Relaxed structures: Ni6MnO8

The amount of N in Ni6MnO8 was varied, by putting it in place of one O atom (6-fold site) in cells of 30 and 15 atoms. In each cell the atoms and the lattice relaxed.

N substituting for O (6-fold site) in Ni6MnO8 (Fm-3m), 6.25% N, spin-polarized, not the ground state, relaxed in PBE (VASP):
{"group": "P-4m2", "cell": {"a": 5.9, "c": 8.308}, "sites": [["Mn", "2g", 0, 0.5, 0.2504], ["N", "1d", 0, 0, 0.5], ["Ni", "2e", 0, 0, 0.2617], ["Ni", "2f", 0.5, 0.5, 0.253], ["Ni", "4h", 0.249, 0.249, 0], ["Ni", "4i", 0.239, 0.239, 0.5], ["O", "1a", 0, 0, 0], ["O", "1b", 0.5, 0.5, 0], ["O", "1c", 0.5, 0.5, 0.5], ["O", "2g", 0, 0.5, 0.0203], ["O", "2g", 0, 0.5, 0.4807], ["O", "8l", 0.2288, 0.2707, 0.2509]]}
